Relaxed structures: Pt2S3Se

In a sheet of Pt2S3Se, one S atom in 18 (site 3 of 3) was replaced by P, Cl or Sb. All runs used one cell of 36 atoms, in which the atoms and the in-plane lattice relaxed.

A sheet of Pt2S3Se, relaxed in r2SCAN:
36
Lattice="-6.1964 10.7297 0 -6.1964 -10.7297 0 0 0 15.6438" pbc="T T F"
Se -7.224 -8.941 6.503
Se -7.224 -5.365 6.503
Se -7.224 -1.788 6.503
Se -7.224 1.788 6.503
Se -7.224 5.365 6.503
Se -7.224 8.941 6.503
S -4.138 -7.153 6.662
S -4.138 -3.577 6.662
S -10.334 0 6.662
S -4.138 0 6.662
S -4.138 3.577 6.662
S -4.138 7.153 6.662
Pt -6.177 -7.153 7.878
Pt -3.117 -5.365 7.871
Pt -6.177 -3.577 7.878
Pt -9.313 -1.788 7.871
Pt -3.117 -1.788 7.871
Pt -12.373 0 7.878
Pt -6.177 0 7.878
Pt -9.313 1.788 7.871
Pt -3.117 1.788 7.871
Pt -6.177 3.577 7.878
Pt -3.117 5.365 7.871
Pt -6.177 7.153 7.878
S -5.167 -8.941 9.136
S -8.257 -7.153 9.073
S -5.167 -5.365 9.136
S -8.257 -3.577 9.073
S -5.167 -1.788 9.136
S -8.257 0 9.073
S -2.061 0 9.073
S -5.167 1.788 9.136
S -8.257 3.577 9.073
S -5.167 5.365 9.136
S -8.257 7.153 9.073
S -5.167 8.941 9.136

A sheet of Pt2S3Se, relaxed in r2SCAN+D3(BJ):
36
Lattice="-6.1721 10.6879 0 -6.1721 -10.6879 0 0 0 15.6438" pbc="T T F"
Se -7.196 -8.907 6.496
Se -7.196 -5.344 6.496
Se -7.196 -1.781 6.496
Se -7.196 1.781 6.496
Se -7.196 5.344 6.496
Se -7.196 8.907 6.496
S -4.121 -7.125 6.656
S -4.121 -3.563 6.656
S -10.293 0 6.656
S -4.121 0 6.656
S -4.121 3.563 6.656
S -4.121 7.125 6.656
Pt -6.153 -7.125 7.879
Pt -3.105 -5.344 7.871
Pt -6.153 -3.563 7.879
Pt -9.277 -1.781 7.871
Pt -3.105 -1.781 7.871
Pt -12.325 0 7.879
Pt -6.153 0 7.879
Pt -9.277 1.781 7.871
Pt -3.105 1.781 7.871
Pt -6.153 3.563 7.879
Pt -3.105 5.344 7.871
Pt -6.153 7.125 7.879
S -5.147 -8.907 9.141
S -8.225 -7.125 9.079
S -5.147 -5.344 9.141
S -8.225 -3.563 9.079
S -5.147 -1.781 9.141
S -8.225 0 9.079
S -2.053 0 9.079
S -5.147 1.781 9.141
S -8.225 3.563 9.079
S -5.147 5.344 9.141
S -8.225 7.125 9.079
S -5.147 8.907 9.141

P substituting for S (site 3 of 3) in a sheet of Pt2S3Se, 1 in 18, relaxed in r2SCAN:
36
Lattice="-6.2135 10.7638 0 -6.2135 -10.7638 0 0 0 15.6438" pbc="T T F"
Se -7.233 -8.967 6.512
Se -7.252 -5.372 6.512
Se -7.247 -1.783 6.539
Se -7.247 1.783 6.539
Se -7.252 5.372 6.512
Se -7.233 8.967 6.512
S -4.186 -7.105 6.619
S -4.075 0 6.62
S -4.186 7.105 6.619
S -4.152 -3.576 6.671
S -10.355 0 6.695
S -4.152 3.576 6.671
Pt -6.2 -7.164 7.878
Pt -3.132 -5.371 7.871
Pt -6.194 -3.587 7.889
Pt -9.349 -1.807 7.898
Pt -3.114 -1.793 7.871
Pt -12.409 0 7.887
Pt -6.173 0 7.913
Pt -9.349 1.807 7.898
Pt -3.114 1.793 7.871
Pt -6.194 3.587 7.889
Pt -3.132 5.371 7.871
Pt -6.2 7.164 7.878
P -8.279 0 8.904
S -5.195 -8.951 9.134
S -8.28 -7.177 9.08
S -5.186 -5.375 9.133
S -8.291 -3.608 9.073
S -5.158 -1.798 9.14
S -2.06 0 9.071
S -5.158 1.798 9.14
S -8.291 3.608 9.073
S -5.186 5.375 9.133
S -8.28 7.177 9.08
S -5.195 8.951 9.134

P substituting for S (site 3 of 3) in a sheet of Pt2S3Se, 1 in 18, relaxed in PBEsol:
36
Lattice="-6.209 10.7548 0 -6.209 -10.7548 0 0 0 15.6438" pbc="T T F"
Se -7.228 -8.96 6.531
Se -7.246 -5.367 6.532
Se -7.246 5.367 6.532
Se -7.228 8.96 6.531
S -4.181 -7.101 6.645
Se -7.243 -1.78 6.56
S -4.073 0 6.646
Se -7.243 1.78 6.56
S -4.181 7.101 6.645
S -4.149 -3.573 6.695
S -10.346 0 6.721
S -4.149 3.573 6.695
Pt -6.195 -7.158 7.88
Pt -3.13 -5.365 7.872
Pt -6.189 -3.584 7.891
Pt -9.347 -1.811 7.895
Pt -3.112 -1.792 7.873
Pt -12.399 0 7.89
Pt -6.161 0 7.912
Pt -9.347 1.811 7.895
Pt -3.112 1.792 7.873
Pt -6.189 3.584 7.891
Pt -3.13 5.365 7.872
Pt -6.195 7.158 7.88
P -8.273 0 8.883
S -8.284 -3.607 9.048
S -2.058 0 9.047
S -8.284 3.607 9.048
S -5.194 -8.942 9.111
S -8.274 -7.171 9.055
S -5.182 -5.37 9.111
S -5.153 -1.797 9.118
S -5.153 1.797 9.118
S -5.182 5.37 9.111
S -8.274 7.171 9.055
S -5.194 8.942 9.111

P substituting for S (site 3 of 3) in a sheet of Pt2S3Se, 1 in 18, relaxed in r2SCAN+D3(BJ):
36
Lattice="-6.1889 10.7212 0 -6.1889 -10.7212 0 0 0 15.6438" pbc="T T F"
Se -7.204 -8.932 6.504
Se -7.223 -5.351 6.505
Se -7.219 -1.776 6.534
Se -7.219 1.776 6.534
Se -7.223 5.351 6.505
Se -7.204 8.932 6.504
S -4.168 -7.077 6.612
S -4.06 0 6.613
S -4.168 7.077 6.612
S -4.136 -3.562 6.664
S -10.314 0 6.69
S -4.136 3.562 6.664
Pt -6.175 -7.136 7.877
Pt -3.119 -5.35 7.871
Pt -6.169 -3.573 7.889
Pt -9.312 -1.801 7.901
Pt -3.102 -1.786 7.871
Pt -12.36 0 7.888
Pt -6.148 0 7.916
Pt -9.312 1.801 7.901
Pt -3.102 1.786 7.871
Pt -6.169 3.573 7.889
Pt -3.119 5.35 7.871
Pt -6.175 7.136 7.877
P -8.247 0 8.913
S -5.176 -8.916 9.14
S -8.247 -7.149 9.085
S -5.165 -5.355 9.139
S -8.257 -3.594 9.08
S -5.136 -1.792 9.147
S -2.053 0 9.076
S -5.136 1.792 9.147
S -8.257 3.594 9.08
S -5.165 5.355 9.139
S -8.247 7.149 9.085
S -5.176 8.916 9.14

Cl substituting for S (site 3 of 3) in a sheet of Pt2S3Se, 1 in 18, relaxed in r2SCAN:
36
Lattice="-6.2019 10.7455 0 -6.2019 -10.7455 0 0 0 15.6438" pbc="T T F"
Se -7.223 -8.966 6.481
Se -7.224 -5.359 6.479
Se -7.239 -1.769 6.545
Se -7.239 1.769 6.545
Se -7.224 5.359 6.479
Se -7.223 8.966 6.481
S -10.339 -3.574 6.646
S -4.155 -3.577 6.64
S -10.339 3.574 6.646
S -4.155 3.577 6.64
S -10.322 0 6.706
S -4.168 0 6.656
Pt -3.124 -5.372 7.843
Pt -3.121 -1.787 7.846
Pt -3.121 1.787 7.846
Pt -3.124 5.372 7.843
Pt -6.179 -7.161 7.85
Pt -6.184 -3.584 7.88
Pt -9.353 -1.844 7.888
Pt -12.388 0 7.88
Pt -6.121 0 7.909
Pt -9.353 1.844 7.888
Pt -6.184 3.584 7.88
Pt -6.179 7.161 7.85
S -8.264 -7.163 9.031
S -8.264 7.163 9.031
S -5.2 -8.94 9.138
S -5.171 -5.379 9.117
S -8.268 -3.614 9.075
S -5.145 -1.811 9.146
S -2.07 0 9.056
S -5.145 1.811 9.146
S -8.268 3.614 9.075
S -5.171 5.379 9.117
S -5.2 8.94 9.138
Cl -8.226 0 9.314

Cl substituting for S (site 3 of 3) in a sheet of Pt2S3Se, 1 in 18, relaxed in PBEsol:
36
Lattice="-6.1974 10.7319 0 -6.1974 -10.7319 0 0 0 15.6438" pbc="T T F"
Se -7.218 -8.956 6.5
Se -7.219 -5.351 6.499
Se -7.219 5.351 6.499
Se -7.218 8.956 6.5
Se -7.234 -1.766 6.566
Se -7.234 1.766 6.566
S -10.328 -3.565 6.673
S -4.153 -3.574 6.664
S -10.316 0 6.73
S -4.161 0 6.678
S -10.328 3.565 6.673
S -4.153 3.574 6.664
Pt -3.123 -5.366 7.843
Pt -3.12 -1.784 7.845
Pt -3.12 1.784 7.845
Pt -3.123 5.366 7.843
Pt -6.172 -7.153 7.851
Pt -6.179 -3.579 7.883
Pt -9.346 -1.836 7.897
Pt -12.38 0 7.883
Pt -6.116 0 7.915
Pt -9.346 1.836 7.897
Pt -6.179 3.579 7.883
Pt -6.172 7.153 7.851
S -8.257 -7.154 9.005
S -2.069 0 9.032
S -8.257 7.154 9.005
S -5.198 -8.929 9.119
S -5.167 -5.372 9.095
S -8.261 -3.608 9.054
S -5.141 -1.809 9.126
S -5.141 1.809 9.126
S -8.261 3.608 9.054
S -5.167 5.372 9.095
S -5.198 8.929 9.119
Cl -8.232 0 9.259

Cl substituting for S (site 3 of 3) in a sheet of Pt2S3Se, 1 in 18, relaxed in r2SCAN+D3(BJ):
36
Lattice="-6.176 10.7032 0 -6.176 -10.7032 0 0 0 15.6438" pbc="T T F"
Se -7.195 -8.931 6.474
Se -7.194 -5.338 6.472
Se -7.208 -1.762 6.538
Se -7.208 1.762 6.538
Se -7.194 5.338 6.472
Se -7.195 8.931 6.474
S -4.121 -7.142 6.639
S -4.138 -3.563 6.633
S -4.138 3.563 6.633
S -4.121 7.142 6.639
S -10.277 0 6.698
S -4.158 0 6.655
Pt -6.154 -7.134 7.85
Pt -3.111 -5.351 7.842
Pt -3.108 -1.78 7.847
Pt -3.108 1.78 7.847
Pt -3.111 5.351 7.842
Pt -6.154 7.134 7.85
Pt -6.159 -3.57 7.88
Pt -9.313 -1.835 7.886
Pt -12.336 0 7.879
Pt -6.1 0 7.913
Pt -9.313 1.835 7.886
Pt -6.159 3.57 7.88
S -8.229 -7.135 9.037
S -8.229 7.135 9.037
S -5.177 -8.905 9.143
S -5.149 -5.358 9.122
S -8.234 -3.6 9.081
S -2.062 0 9.063
S -8.234 3.6 9.081
S -5.149 5.358 9.122
S -5.177 8.905 9.143
S -5.124 -1.805 9.153
S -5.124 1.805 9.153
Cl -8.18 0 9.328

Sb substituting for S (site 3 of 3) in a sheet of Pt2S3Se, 1 in 18, relaxed in r2SCAN:
36
Lattice="-6.2034 10.7961 0 -6.2034 -10.7961 0 0 0 15.6438" pbc="T T F"
Se -7.199 -9.001 6.5
Se -7.239 -5.391 6.484
Se -7.239 5.391 6.484
Se -7.199 9.001 6.5
S -4.19 -7.091 6.578
S -4.149 -3.57 6.638
Se -7.258 -1.769 6.56
S -4.035 0 6.575
Se -7.258 1.769 6.56
S -4.149 3.57 6.638
S -4.19 7.091 6.578
S -10.284 0 6.757
Pt -3.131 -5.371 7.837
Pt -3.108 -1.789 7.841
Pt -3.108 1.789 7.841
Pt -3.131 5.371 7.837
Pt -6.183 -7.182 7.855
Pt -6.19 -3.597 7.862
Pt -9.337 -1.844 7.917
Pt -12.373 0 7.89
Pt -6.155 0 7.893
Pt -9.337 1.844 7.917
Pt -6.19 3.597 7.862
Pt -6.183 7.182 7.855
S -2.063 0 9.05
S -5.2 -8.964 9.137
S -5.177 -5.387 9.103
S -8.279 -3.655 9.055
S -2.067 -3.589 9.055
S -5.153 -1.808 9.114
S -5.153 1.808 9.114
S -2.067 3.589 9.055
S -8.279 3.655 9.055
S -5.177 5.387 9.103
S -5.2 8.964 9.137
Sb -8.283 0 9.495

Sb substituting for S (site 3 of 3) in a sheet of Pt2S3Se, 1 in 18, relaxed in PBEsol:
36
Lattice="-6.2068 10.7729 0 -6.2068 -10.7729 0 0 0 15.6438" pbc="T T F"
Se -7.209 -8.978 6.514
Se -7.247 -5.371 6.506
Se -7.247 5.371 6.506
Se -7.209 8.978 6.514
S -4.192 -7.084 6.609
Se -7.262 -1.754 6.586
S -4.039 0 6.605
Se -7.262 1.754 6.586
S -4.192 7.084 6.609
S -4.151 -3.565 6.668
S -4.151 3.565 6.668
S -10.301 0 6.762
Pt -3.135 -5.365 7.843
Pt -3.106 -1.789 7.846
Pt -3.106 1.789 7.846
Pt -3.135 5.365 7.843
Pt -6.19 -7.164 7.856
Pt -6.192 -3.583 7.869
Pt -9.355 -1.838 7.9
Pt -12.383 0 7.881
Pt -6.138 0 7.903
Pt -9.355 1.838 7.9
Pt -6.192 3.583 7.869
Pt -6.19 7.164 7.856
S -8.272 -7.186 9.032
S -8.283 -3.634 9.03
S -2.058 0 9.024
S -8.283 3.634 9.03
S -8.272 7.186 9.032
S -5.206 -8.949 9.104
S -5.181 -5.375 9.083
S -5.144 -1.806 9.098
S -5.144 1.806 9.098
S -5.181 5.375 9.083
S -5.206 8.949 9.104
Sb -8.275 0 9.468

Sb substituting for S (site 3 of 3) in a sheet of Pt2S3Se, 1 in 18, relaxed in r2SCAN+D3(BJ):
36
Lattice="-6.1796 10.7462 0 -6.1796 -10.7462 0 0 0 15.6438" pbc="T T F"
Se -7.174 -8.959 6.49
Se -7.212 -5.364 6.477
Se -7.212 5.364 6.477
Se -7.174 8.959 6.49
S -4.173 -7.061 6.571
S -4.133 -3.556 6.632
Se -7.229 -1.759 6.556
S -4.021 0 6.568
Se -7.229 1.759 6.556
S -4.133 3.556 6.632
S -4.173 7.061 6.571
S -10.249 0 6.745
Pt -3.119 -5.349 7.838
Pt -3.097 -1.782 7.841
Pt -3.097 1.782 7.841
Pt -3.119 5.349 7.838
Pt -6.16 -7.15 7.854
Pt -6.166 -3.581 7.864
Pt -9.303 -1.833 7.916
Pt -12.329 0 7.887
Pt -6.129 0 7.899
Pt -9.303 1.833 7.916
Pt -6.166 3.581 7.864
Pt -6.16 7.15 7.854
S -5.181 -8.925 9.141
S -5.156 -5.365 9.11
S -8.246 -3.635 9.063
S -2.059 -3.574 9.06
S -5.13 -1.802 9.123
S -2.056 0 9.055
S -5.13 1.802 9.123
S -8.246 3.635 9.063
S -2.059 3.574 9.06
S -5.156 5.365 9.11
S -5.181 8.925 9.141
Sb -8.248 0 9.502
